Relaxed structures: TaNb2CN2

In TaNb2CN2, every Nb atom was replaced by V or Mo. Each began in the structure of TaNb2CN2, and the atoms and the lattice relaxed within its symmetry.

TaV2CN2 (P3m1), relaxed in PBEsol:
{"group": "P3m1", "cell": {"a": 2.83, "c": 8.113}, "sites": [["C", "1b", "1/3", "2/3", 0.9852], ["N", "1b", "1/3", "2/3", 0.3489], ["N", "1b", "1/3", "2/3", 0.6633], ["Ta", "1c", "2/3", "1/3", 0.1665], ["V", "1c", "2/3", "1/3", 0.5077], ["V", "1c", "2/3", "1/3", 0.8283]]}

TaMo2CN2 (P3m1), held on the lattice of TaNb2CN2, relaxed in PBEsol:
{"group": "P3m1", "cell": {"a": 2.963, "c": 8.551}, "sites": [["C", "1b", "1/3", "2/3", 0.9917], ["Mo", "1c", "2/3", "1/3", 0.5028], ["Mo", "1c", "2/3", "1/3", 0.8321], ["N", "1b", "1/3", "2/3", 0.3415], ["N", "1b", "1/3", "2/3", 0.665], ["Ta", "1c", "2/3", "1/3", 0.1669]]}
